Relaxed structures: Fe7Co5Ni2

The amount of Pt in Fe7Co5Ni2 was varied, by putting it in place of one Fe atom (site 4 of 4) in cells of 28 and 14 atoms. In each cell the atoms and the lattice relaxed.

Fe7Co5Ni2 (P4/mmm), spin-polarized, relaxed in PBEsol (our DFT code):
{"group": "P4/mmm", "cell": {"a": 2.759, "c": 20.221}, "sites": [["Co", "1c", 0.5, 0.5, 0], ["Co", "2h", 0.5, 0.5, 0.1412], ["Co", "2h", 0.5, 0.5, 0.2823], ["Fe", "1b", 0, 0, 0.5], ["Fe", "2g", 0, 0, 0.0705], ["Fe", "2g", 0, 0, 0.2118], ["Fe", "2g", 0, 0, 0.3528], ["Ni", "2h", 0.5, 0.5, 0.4249]]}

Fe7Co5Ni2 (P4/mmm), spin-polarized, relaxed in r2SCAN+rVV10 (our DFT code):
{"group": "P4/mmm", "cell": {"a": 2.831, "c": 19.803}, "sites": [["Co", "1c", 0.5, 0.5, 0], ["Co", "2h", 0.5, 0.5, 0.1427], ["Co", "2h", 0.5, 0.5, 0.2858], ["Fe", "1b", 0, 0, 0.5], ["Fe", "2g", 0, 0, 0.0713], ["Fe", "2g", 0, 0, 0.2139], ["Fe", "2g", 0, 0, 0.3559], ["Ni", "2h", 0.5, 0.5, 0.4269]]}

Fe7Co5Ni2 (P4/mmm), spin-polarized, relaxed in HSEsol (our DFT code):
{"group": "P4/mmm", "cell": {"a": 2.82, "c": 20.177}, "sites": [["Co", "1c", 0.5, 0.5, 0], ["Co", "2h", 0.5, 0.5, 0.1413], ["Co", "2h", 0.5, 0.5, 0.2829], ["Fe", "1b", 0, 0, 0.5], ["Fe", "2g", 0, 0, 0.0705], ["Fe", "2g", 0, 0, 0.2114], ["Fe", "2g", 0, 0, 0.3523], ["Ni", "2h", 0.5, 0.5, 0.4243]]}

Fe7Co5Ni2 (P4/mmm), spin-polarized, relaxed in HSE06 (our DFT code):
{"group": "P4/mmm", "cell": {"a": 2.861, "c": 20.359}, "sites": [["Co", "1c", 0.5, 0.5, 0], ["Co", "2h", 0.5, 0.5, 0.1412], ["Co", "2h", 0.5, 0.5, 0.2825], ["Fe", "1b", 0, 0, 0.5], ["Fe", "2g", 0, 0, 0.0706], ["Fe", "2g", 0, 0, 0.2118], ["Fe", "2g", 0, 0, 0.3532], ["Ni", "2h", 0.5, 0.5, 0.4222]]}

Fe7Co5Ni2 (P4/mmm), spin-polarized, relaxed in WC (SIESTA):
{"group": "P4/mmm", "cell": {"a": 2.811, "c": 19.696}, "sites": [["Co", "1c", 0.5, 0.5, 0], ["Co", "2h", 0.5, 0.5, 0.1426], ["Co", "2h", 0.5, 0.5, 0.2852], ["Fe", "1b", 0, 0, 0.5], ["Fe", "2g", 0, 0, 0.0713], ["Fe", "2g", 0, 0, 0.2138], ["Fe", "2g", 0, 0, 0.3556], ["Ni", "2h", 0.5, 0.5, 0.4272]]}

Pt substituting for Fe (site 4 of 4) in Fe7Co5Ni2 (P4/mmm), 7.14% Pt, spin-polarized, relaxed in r2SCAN (our DFT code):
{"group": "I4/mmm", "cell": {"a": 4.007, "c": 40.341}, "sites": [["Co", "4d", 0, 0.5, 0.25], ["Co", "8g", 0, 0.5, 0.1089], ["Co", "8g", 0, 0.5, 0.1795], ["Fe", "2b", 0, 0, 0.5], ["Fe", "4e", 0, 0, 0.0734], ["Fe", "4e", 0, 0, 0.1443], ["Fe", "4e", 0, 0, 0.2147], ["Fe", "4e", 0, 0, 0.2853], ["Fe", "4e", 0, 0, 0.3556], ["Fe", "4e", 0, 0, 0.4258], ["Ni", "8g", 0, 0.5, 0.0405], ["Pt", "2a", 0, 0, 0]]}

Pt substituting for Fe (site 4 of 4) in Fe7Co5Ni2 (P4/mmm), 7.14% Pt, spin-polarized, relaxed in PBEsol (our DFT code):
{"group": "I4/mmm", "cell": {"a": 3.943, "c": 40.151}, "sites": [["Co", "4d", 0, 0.5, 0.25], ["Co", "8g", 0, 0.5, 0.1096], ["Co", "8g", 0, 0.5, 0.1799], ["Fe", "2b", 0, 0, 0.5], ["Fe", "4e", 0, 0, 0.0744], ["Fe", "4e", 0, 0, 0.1447], ["Fe", "4e", 0, 0, 0.2149], ["Fe", "4e", 0, 0, 0.2851], ["Fe", "4e", 0, 0, 0.3553], ["Fe", "4e", 0, 0, 0.4249], ["Ni", "8g", 0, 0.5, 0.0405], ["Pt", "2a", 0, 0, 0]]}

Pt substituting for Fe (site 4 of 4) in Fe7Co5Ni2 (P4/mmm), 7.14% Pt, spin-polarized, relaxed in r2SCAN+rVV10 (our DFT code):
{"group": "I4/mmm", "cell": {"a": 3.994, "c": 40.187}, "sites": [["Co", "4d", 0, 0.5, 0.25], ["Co", "8g", 0, 0.5, 0.1089], ["Co", "8g", 0, 0.5, 0.1795], ["Fe", "2b", 0, 0, 0.5], ["Fe", "4e", 0, 0, 0.0734], ["Fe", "4e", 0, 0, 0.1442], ["Fe", "4e", 0, 0, 0.2147], ["Fe", "4e", 0, 0, 0.2853], ["Fe", "4e", 0, 0, 0.3556], ["Fe", "4e", 0, 0, 0.4259], ["Ni", "8g", 0, 0.5, 0.0404], ["Pt", "2a", 0, 0, 0]]}

Pt substituting for Fe (site 4 of 4) in Fe7Co5Ni2 (P4/mmm), 14.3% Pt, spin-polarized, relaxed in r2SCAN (our DFT code) (doubtful):
14
Lattice="2.8515 0 0 0 2.8515 0 0 0 20.0479" pbc="T T T"
Co 1.426 1.426 0
Fe 0 0 1.414
Co 1.426 1.426 2.826
Fe 0 0 4.245
Co 1.426 1.426 5.647
Fe 0 0 7.077
Ni 1.426 1.426 8.345
Pt 0 0 10.024
Ni 1.426 1.426 11.703
Fe 0 0 12.971
Co 1.426 1.426 14.4
Fe 0 0 15.803
Co 1.426 1.426 17.222
Fe 0 0 18.634

Pt substituting for Fe (site 4 of 4) in Fe7Co5Ni2 (P4/mmm), 14.3% Pt, spin-polarized, relaxed in PBEsol (our DFT code):
14
Lattice="2.8165 0 0 0 2.8165 0 0 0 19.8656" pbc="T T T"
Co 1.408 1.408 0
Fe 0 0 1.395
Co 1.408 1.408 2.782
Fe 0 0 4.182
Co 1.408 1.408 5.571
Fe 0 0 6.969
Ni 1.408 1.408 8.251
Pt 0 0 9.933
Ni 1.408 1.408 11.614
Fe 0 0 12.896
Co 1.408 1.408 14.295
Fe 0 0 15.683
Co 1.408 1.408 17.084
Fe 0 0 18.47

Pt substituting for Fe (site 4 of 4) in Fe7Co5Ni2 (P4/mmm), 14.3% Pt, spin-polarized, relaxed in r2SCAN+rVV10 (our DFT code):
14
Lattice="2.8423 0 0 0 2.8423 0 0 0 19.9702" pbc="T T T"
Co 1.421 1.421 0
Fe 0 0 1.409
Co 1.421 1.421 2.815
Fe 0 0 4.228
Co 1.421 1.421 5.626
Fe 0 0 7.049
Ni 1.421 1.421 8.314
Pt 0 0 9.985
Ni 1.421 1.421 11.656
Fe 0 0 12.921
Co 1.421 1.421 14.344
Fe 0 0 15.742
Co 1.421 1.421 17.155
Fe 0 0 18.561

Pt substituting for Fe (site 4 of 4) in Fe7Co5Ni2 (P4/mmm), 14.3% Pt, spin-polarized, relaxed in HSEsol (our DFT code):
14
Lattice="2.8375 0 0 0 2.8375 0 0 0 20.1689" pbc="T T T"
Co 1.419 1.419 0
Fe 0 0 1.414
Co 1.419 1.419 2.834
Fe 0 0 4.244
Co 1.419 1.419 5.666
Fe 0 0 7.083
Ni 1.419 1.419 8.401
Pt 0 0 10.084
Ni 1.419 1.419 11.768
Fe 0 0 13.086
Co 1.419 1.419 14.503
Fe 0 0 15.925
Co 1.419 1.419 17.335
Fe 0 0 18.755

Pt substituting for Fe (site 4 of 4) in Fe7Co5Ni2 (P4/mmm), 14.3% Pt, spin-polarized, relaxed in HSE06 (our DFT code):
14
Lattice="2.874 0 0 0 2.874 0 0 0 20.3849" pbc="T T T"
Co 1.437 1.437 0
Fe 0 0 1.43
Co 1.437 1.437 2.866
Fe 0 0 4.291
Co 1.437 1.437 5.731
Fe 0 0 7.16
Ni 1.437 1.437 8.504
Pt 0 0 10.192
Ni 1.437 1.437 11.881
Fe 0 0 13.225
Co 1.437 1.437 14.654
Fe 0 0 16.094
Co 1.437 1.437 17.519
Fe 0 0 18.955

Pt substituting for Fe (site 4 of 4) in Fe7Co5Ni2 (P4/mmm), 14.3% Pt, spin-polarized, relaxed in WC (SIESTA):
14
Lattice="2.826 0 0 0 2.826 0 0 0 19.9163" pbc="T T T"
Co 1.413 1.413 0
Fe 0 0 1.397
Co 1.413 1.413 2.786
Fe 0 0 4.189
Co 1.413 1.413 5.581
Fe 0 0 6.985
Ni 1.413 1.413 8.27
Pt 0 0 9.958
Ni 1.413 1.413 11.646
Fe 0 0 12.931
Co 1.413 1.413 14.335
Fe 0 0 15.727
Co 1.413 1.413 17.13
Fe 0 0 18.519
